Relaxed structures: CdPSe3

In CdPSe3, a fraction x of the P atoms was replaced by As. Every composition used one cell of 10 atoms with 2 of these sites, and the atoms and the lattice relaxed.

CdPSe3 (R-3), relaxed in r2SCAN+D3(BJ) (our DFT code):
{"group": "R-3", "cell": {"a": 6.516, "c": 20.191}, "sites": [["Cd", "6c", 0, 0, 0.1722], ["P", "6c", 0, 0, 0.444], ["Se", "18f", 0.0054, 0.3518, 0.2542]]}

CdPSe3 (R-3), relaxed in rVV10 (our DFT code):
{"group": "R-3", "cell": {"a": 6.636, "c": 20.016}, "sites": [["Cd", "6c", 0, 0, 0.1779], ["P", "6c", 0, 0, 0.4424], ["Se", "18f", 0.0009, 0.3579, 0.7433]]}

CdPSe3 (R-3), relaxed in optB88-vdW (SIESTA):
{"group": "R-3", "cell": {"a": 6.578, "c": 19.925}, "sites": [["Cd", "6c", 0, 0, 0.1733], ["P", "6c", 0, 0, 0.4422], ["Se", "18f", 0.0014, 0.3492, 0.7425]]}

Cd2AsPSe6 (R3), relaxed in optB88-vdW (SIESTA):
{"group": "R3", "cell": {"a": 6.64, "c": 19.997}, "sites": [["As", "3a", 0, 0, 0.5598], ["Cd", "3a", 0, 0, 0.174], ["Cd", "3a", 0, 0, 0.8261], ["P", "3a", 0, 0, 0.4383], ["Se", "9b", 0.0012, 0.6518, 0.7419], ["Se", "9b", 0.0031, 0.3143, 0.9254]]}

CdAsSe3 (R-3), relaxed in rVV10 (our DFT code):
{"group": "R-3", "cell": {"a": 6.736, "c": 20.295}, "sites": [["As", "6c", 0, 0, 0.4376], ["Cd", "6c", 0, 0, 0.1801], ["Se", "18f", 0.0076, 0.6965, 0.0754]]}

CdAsSe3 (R-3), relaxed in optB88-vdW (SIESTA):
{"group": "R-3", "cell": {"a": 6.7, "c": 19.997}, "sites": [["As", "6c", 0, 0, 0.4366], ["Cd", "6c", 0, 0, 0.1755], ["Se", "18f", 0.0019, 0.6898, 0.926]]}
